Relaxed structures: TiMo5

In TiMo5, a fraction x of the Ti atoms was replaced by Ta. Every composition used one cell of 12 atoms with 2 of these sites, and the atoms and the lattice relaxed.

TiMo5 (P2/m), relaxed in r2SCAN:
{"group": "P2/m", "cell": {"a": 4.453, "b": 4.443, "c": 5.225, "beta": 115.19}, "sites": [["Mo", "1e", 0.5, 0.5, 0], ["Mo", "2m", 0.3301, 0, 0.6603], ["Mo", "2n", 0.1679, 0.5, 0.3358], ["Ti", "1a", 0, 0, 0]]}

TiMo5 (P2/m), relaxed in PBEsol:
{"group": "P2/m", "cell": {"a": 4.421, "b": 4.413, "c": 5.188, "beta": 115.21}, "sites": [["Mo", "1e", 0.5, 0.5, 0], ["Mo", "2m", 0.3307, 0, 0.6615], ["Mo", "2n", 0.1676, 0.5, 0.3352], ["Ti", "1a", 0, 0, 0]]}

TiMo5 (P2/m), relaxed in r2SCAN+SOC:
{"group": "P2/m", "cell": {"a": 4.451, "b": 4.444, "c": 5.226, "beta": 115.16}, "sites": [["Mo", "1e", 0.5, 0.5, 0], ["Mo", "2m", 0.3301, 0, 0.6604], ["Mo", "2n", 0.1679, 0.5, 0.3357], ["Ti", "1a", 0, 0, 0]]}

TiMo5 (P2/m), relaxed in HSE03:
{"group": "P2/m", "cell": {"a": 4.432, "b": 4.423, "c": 5.204, "beta": 115.17}, "sites": [["Mo", "1e", 0.5, 0.5, 0], ["Mo", "2m", 0.3296, 0, 0.6595], ["Mo", "2n", 0.1682, 0.5, 0.3363], ["Ti", "1a", 0, 0, 0]]}

TiMo5 (P2/m), relaxed in HSE06:
{"group": "P2/m", "cell": {"a": 4.429, "b": 4.422, "c": 5.202, "beta": 115.15}, "sites": [["Mo", "1e", 0.5, 0.5, 0], ["Mo", "2m", 0.3295, 0, 0.6593], ["Mo", "2n", 0.1683, 0.5, 0.3364], ["Ti", "1a", 0, 0, 0]]}

TaTiMo10 (C2/m), relaxed in PBEsol:
{"group": "C2/m", "cell": {"a": 8.884, "b": 8.865, "c": 5.209, "beta": 115.27}, "sites": [["Mo", "4e", 0.25, 0.25, 0], ["Mo", "4i", 0.1647, 0.5, 0.6618], ["Mo", "4i", 0.1664, 0, 0.6626], ["Mo", "8j", 0.084, 0.2508, 0.3357], ["Ta", "2a", 0, 0, 0], ["Ti", "2b", 0, 0.5, 0]]}

TaTiMo10 (C2/m), relaxed in r2SCAN+SOC:
{"group": "C2/m", "cell": {"a": 8.94, "b": 8.926, "c": 5.249, "beta": 115.25}, "sites": [["Mo", "4e", 0.25, 0.25, 0], ["Mo", "4i", 0.1646, 0.5, 0.6609], ["Mo", "4i", 0.166, 0, 0.6618], ["Mo", "8j", 0.0842, 0.2506, 0.3361], ["Ta", "2a", 0, 0, 0], ["Ti", "2b", 0, 0.5, 0]]}

TaTiMo10 (C2/m), relaxed in HSE03:
{"group": "C2/m", "cell": {"a": 8.897, "b": 8.893, "c": 5.233, "beta": 115.3}, "sites": [["Mo", "4e", 0.25, 0.25, 0], ["Mo", "4i", 0.1642, 0.5, 0.6597], ["Mo", "4i", 0.166, 0, 0.6612], ["Mo", "8j", 0.0842, 0.2507, 0.3366], ["Ta", "2a", 0, 0, 0], ["Ti", "2b", 0, 0.5, 0]]}

TaTiMo10 (C2/m), relaxed in HSE06:
{"group": "C2/m", "cell": {"a": 8.89, "b": 8.891, "c": 5.23, "beta": 115.29}, "sites": [["Mo", "4e", 0.25, 0.25, 0], ["Mo", "4i", 0.1642, 0.5, 0.6595], ["Mo", "4i", 0.1659, 0, 0.661], ["Mo", "8j", 0.0843, 0.2507, 0.3366], ["Ta", "2a", 0, 0, 0], ["Ti", "2b", 0, 0.5, 0]]}

TaMo5 (P2/m), relaxed in r2SCAN:
{"group": "P2/m", "cell": {"a": 4.48, "b": 4.486, "c": 5.268, "beta": 115.14}, "sites": [["Mo", "1e", 0.5, 0.5, 0], ["Mo", "2m", 0.3308, 0, 0.6621], ["Mo", "2n", 0.1684, 0.5, 0.3364], ["Ta", "1a", 0, 0, 0]]}

TaMo5 (P2/m), relaxed in PBEsol:
{"group": "P2/m", "cell": {"a": 4.453, "b": 4.454, "c": 5.23, "beta": 115.15}, "sites": [["Mo", "1e", 0.5, 0.5, 0], ["Mo", "2m", 0.3314, 0, 0.6626], ["Mo", "2n", 0.1681, 0.5, 0.3362], ["Ta", "1a", 0, 0, 0]]}

TaMo5 (P2/m), relaxed in r2SCAN+SOC:
{"group": "P2/m", "cell": {"a": 4.483, "b": 4.486, "c": 5.266, "beta": 115.19}, "sites": [["Mo", "1e", 0.5, 0.5, 0], ["Mo", "2m", 0.3309, 0, 0.6622], ["Mo", "2n", 0.1683, 0.5, 0.3364], ["Ta", "1a", 0, 0, 0]]}

TaMo5 (P2/m), relaxed in HSE03:
{"group": "P2/m", "cell": {"a": 4.464, "b": 4.468, "c": 5.247, "beta": 115.11}, "sites": [["Mo", "1e", 0.5, 0.5, 0], ["Mo", "2m", 0.3304, 0, 0.6615], ["Mo", "2n", 0.1688, 0.5, 0.3369], ["Ta", "1a", 0, 0, 0]]}
